Crystal record: EuSrVO4 (I4mm)

The starting structure is that of Sr2VO4 (I4/mmm), with 1/2 of the Sr replaced by Eu in one ordered arrangement.

Structure relaxed by PBEsol in the program VASP. Also run on that structure: LAK (VASP). Relaxed separately: the machine-learned potential PET-OMat-S.

Computing times, on virtual CPUs of a shared server
Method | k-points | One run
PBEsol (VASP) | 9×9×9 | 4.3 min on 8 CPUs
LAK (VASP) | 9×9×9 | 30 min on 6 CPUs
PET-OMat-S | n/a | under 1 s on 1 CPU
One run is the wall time to compute the 7-atom cell from scratch, at fixed geometry with those k-points, plus any analysis of its bands, orbitals and charges, which differs between methods.

The density of states is a broadened average over interpolated bands, and can be 20% or more from the value at the Fermi level itself. The orbitals' densities at the program's own Fermi level add up to more than the PBEsol density of states. Two such values in three are over 10% too low, and some by half. PBEsol often misses the gap of magnetic compounds like this one. PBEsol: Without U the 4f levels lie too near the Fermi level. LAK: Without U the 4f levels lie too near the Fermi level. The spins were started parallel, and another order may lie lower. The k-mesh alone can make changes of about 3% in the density of states, so its trend here is hardly resolved.

The crystal is tetragonal (I4mm). Its primitive cell in POSCAR format:
EuSrVO4
1.0
3.7805 0 0
0 0 -3.7805
-1.8903 6.1957 1.8903
O V Sr Eu
4 1 1 1
Direct
0.1608 0.1608 0.3216
0.8355 0.8355 0.671
0.503 0.003 0.0059
0.003 0.503 0.0059
0.9998 0.9998 0.9996
0.3542 0.3542 0.7084
0.6438 0.6438 0.2875

At 0 K, PET-OMat-S finds it unstable, with imaginary vibration in a supercell of 56 atoms (down to 508i cm⁻¹).

Property | Method and value
Formation energy (eV/atom) | PBEsol gives −2.944
Spin moment per atom (μB) | PBEsol gives 1.11, LAK gives 1.14
Volume per atom (Å³) | PBEsol gives 12.65, PET-OMat-S gives 13.57
Bulk modulus (GPa) | PET-OMat-S gives 129
Density of states at E_F (states/eV per atom) | PBEsol gives 0.78, LAK gives 0.53

It has no band gap in PBEsol, and the states at the Fermi level are mainly Eu f and V d.